Crystal record: Sn4GeSe5 (R-3m)

Sn4GeSe5 was derived from Sn4GeTe5 (R-3m) by replacing Te by Se.

How was it computed?
Structure relaxed by PBEsol in our DFT code. Relaxed separately: the machine-learned potential MACE-MPA-0 and r2SCAN (our DFT code).

Computing times, on virtual CPUs of a shared AMD EPYC server
Method | k-points | One run
PBEsol (our DFT code) | 8×8×8 | 86 s on 1 CPU
r2SCAN (our DFT code) | 8×8×8 | 92 s on 1 CPU
PBE0 (our DFT code) | 4×4×4 | 51 s on 4 CPUs
HSE06 (VASP) | 4×4×4 | not given
MACE-MPA-0 | n/a | under 1 s on 1 CPU
One run is the wall time to compute the 10-atom cell from scratch, at fixed geometry with those k-points, plus any analysis of its bands, orbitals and charges, which differs between methods. Semilocal runs correct the energies, forces and stresses of PBE0 (our DFT code) and HSE06 (VASP) for a coarse k-mesh, and a single run's time leaves them out.

A machine-learned potential finds that this structure, once disturbed, distorts and gains at least 5 meV per atom.

Where are the atoms?
The crystal is trigonal (R-3m). Its primitive cell in extended XYZ format, in Å:
10
Lattice="2.0739 3.5921 0 -2.0739 3.5921 0 0 -2.3947 16.9799" pbc="T T T"
Ge 0 0 0
Sn 0 0 10.237
Sn 0 4.789 6.743
Sn 0 2.395 3.248
Sn 0 2.395 13.732
Se 0 2.395 8.49
Se 0 0 4.998
Se 0 4.789 11.982
Se 0 0 15.471
Se 0 4.789 1.509

What does the calculation predict?
Property | Method and value
Formation energy (eV/atom) | PBEsol gives −0.402, MACE-MPA-0 gives −0.387, r2SCAN gives −0.348
Volume per atom (Å³) | PBEsol gives 25.30, MACE-MPA-0 gives 26.55, r2SCAN gives 26.19
Bulk modulus (GPa) | PBEsol gives 58, MACE-MPA-0 gives 50, r2SCAN gives 55
Shear modulus (GPa) | PBEsol gives 34, MACE-MPA-0 gives 21, r2SCAN gives 34
Debye temperature from elasticity (K) | PBEsol gives 263, MACE-MPA-0 gives 212, r2SCAN gives 267

It has no band gap in PBEsol. GAM in the program VASP disagrees on the volume per atom, giving 29.36 Å³.

What has been measured?
A sample of this composition has been made, with a cell that fits Pnma (Gharsallah et al., 2016).

What is known of its stability?
The polar vibrations of monochalcogenides of Ge, Sn or Pb are sensitive to the pseudopotential, the basis and, with a narrow gap or none, the k-mesh. Under one functional, two programs can differ on them by tens of cm⁻¹, and even on whether the cell is stable, so a difference between methods needn't come from the functional. At 0 K, PBEsol finds it unstable, with imaginary vibration at the zone centre (down to 32i cm⁻¹).